SnMo3SSe7 (Pm)

This crystal was built from NbMo3SSe7 (Pm; itself made from MoSe2 by substitution) by replacing Nb by V, then replacing V by Sn.

How was it computed?
r2SCAN+D3(BJ): meta-GGA DFT (VASP), gave the structure
rev-vdW-DF2: plane-wave DFT (VASP), relaxed for itself

Computing times, on virtual CPUs of a shared AMD EPYC server
Method | k-points | One run
r2SCAN+D3(BJ) (VASP) | 5×9×3 | not given
r2SCAN+D3(BJ) (GPAW) | 5×9×3 | 5.9 min on 8 CPUs
rev-vdW-DF2 (VASP) | 5×9×3 | not given
r2SCAN-L (VASP) | 5×9×3 | not given
One run is the wall time to compute the 12-atom cell from scratch, at fixed geometry with those k-points, plus any analysis of its bands, orbitals and charges, which differs between methods.

A machine-learned potential finds that this structure, once disturbed, distorts and gains at least 31 meV per atom. The formation energy's elemental references include the S8 molecule. The density of states is a broadened average over interpolated bands, and can be 20% or more from the value at the Fermi level itself.

Where are the atoms?
data_SnMo3SSe7
_symmetry_space_group_name_H-M 'Pm'
_symmetry_Int_Tables_number 6
_cell_length_a 6.074
_cell_length_b 3.35
_cell_length_c 12.746
_cell_angle_alpha 90
_cell_angle_beta 90
_cell_angle_gamma 90
loop_
_atom_site_label
_atom_site_fract_x
_atom_site_fract_y
_atom_site_fract_z
S1 0.3357 0 0.6316
Se1 0.3351 0 0.8755
Se2 0.1868 0.5 0.3833
Se3 0.1847 0.5 0.1191
Se4 0.8359 0.5 0.8721
Se5 0.6379 0 0.3842
Se6 0.8356 0.5 0.6196
Se7 0.6406 0 0.1187
Sn1 0.8442 0.5 0.2522
Mo1 0.1718 0.5 0.7464
Mo2 0.3299 0 0.2508
Mo3 0.6618 0 0.7462

What does the calculation predict?
Formation energy (eV/atom): r2SCAN+D3(BJ) gives −0.490, rev-vdW-DF2 gives −0.440
Volume per atom (Å³): r2SCAN+D3(BJ) gives 21.61, rev-vdW-DF2 gives 21.61
Density of states within 0.4 eV of E_F (states/eV per atom): r2SCAN+D3(BJ) gives 0.23, rev-vdW-DF2 gives 0.27

It has no band gap in r2SCAN+D3(BJ), and the states at the Fermi level are mainly Mo d and Se p. The tight-binding model GFN1-xTB disagrees on the volume per atom, giving 19.95 Å³.